Relaxed structures: Cu3PO4

In Cu3PO4, every P atom was replaced by N, V or Bi. Each began in the structure of Cu3PO4, and the atoms and the lattice relaxed within its symmetry.

Cu3PO4 (P-3m1), relaxed in rev-vdW-DF2 (VASP):
{"group": "P-3m1", "cell": {"a": 6.327, "c": 5.29}, "sites": [["Cu", "6i", 0.1344, 0.2688, 0.2281], ["O", "2d", "1/3", "2/3", 0.0952], ["O", "6i", 0.2012, 0.4025, 0.6931], ["P", "2d", "1/3", "2/3", 0.8016]]}

Cu3NO4 (P-3m1), relaxed in rev-vdW-DF2 (VASP):
{"group": "P-3m1", "cell": {"a": 6.001, "c": 5.226}, "sites": [["Cu", "6i", 0.1441, 0.2881, 0.2123], ["N", "2d", "1/3", "2/3", 0.7753], ["O", "2d", "1/3", "2/3", 0.0433], ["O", "6i", 0.2075, 0.4149, 0.6756]]}

Cu3VO4 (P-3m1), unstable to distortion according to a learned potential, relaxed in rev-vdW-DF2 (VASP):
{"group": "P-3m1", "cell": {"a": 6.536, "c": 5.385}, "sites": [["Cu", "6i", 0.1346, 0.2692, 0.2578], ["O", "2d", "1/3", "2/3", 0.156], ["O", "6i", 0.1889, 0.3779, 0.7173], ["V", "2d", "1/3", "2/3", 0.8349]]}

Cu3BiO4 (P63/mmc), spin-polarized, unstable to distortion according to a learned potential, relaxed in rev-vdW-DF2 (VASP):
{"group": "P6_3/mmc", "cell": {"a": 7.404, "c": 4.52}, "sites": [["Bi", "2d", "1/3", "2/3", 0.75], ["Cu", "6h", 0.1513, 0.3026, 0.25], ["O", "2c", "1/3", "2/3", 0.25], ["O", "6h", 0.1575, 0.3151, 0.75]]}

Cu3VO4 (P-3m1), held on the lattice of Cu3PO4, relaxed in r2SCAN+D3(BJ) (VASP):
{"group": "P-3m1", "cell": {"a": 6.305, "c": 5.115}, "sites": [["Cu", "6i", 0.1402, 0.2805, 0.2394], ["O", "2d", "1/3", "2/3", 0.1643], ["O", "6i", 0.1887, 0.3774, 0.6898], ["V", "2d", "1/3", "2/3", 0.8236]]}

Cu3VO4 (P-3m1), held on the lattice of Cu3PO4, relaxed in rev-vdW-DF2 (VASP):
{"group": "P-3m1", "cell": {"a": 6.327, "c": 5.291}, "sites": [["Cu", "6i", 0.1417, 0.2834, 0.2379], ["O", "2d", "1/3", "2/3", 0.1546], ["O", "6i", 0.1884, 0.3768, 0.6903], ["V", "2d", "1/3", "2/3", 0.8222]]}
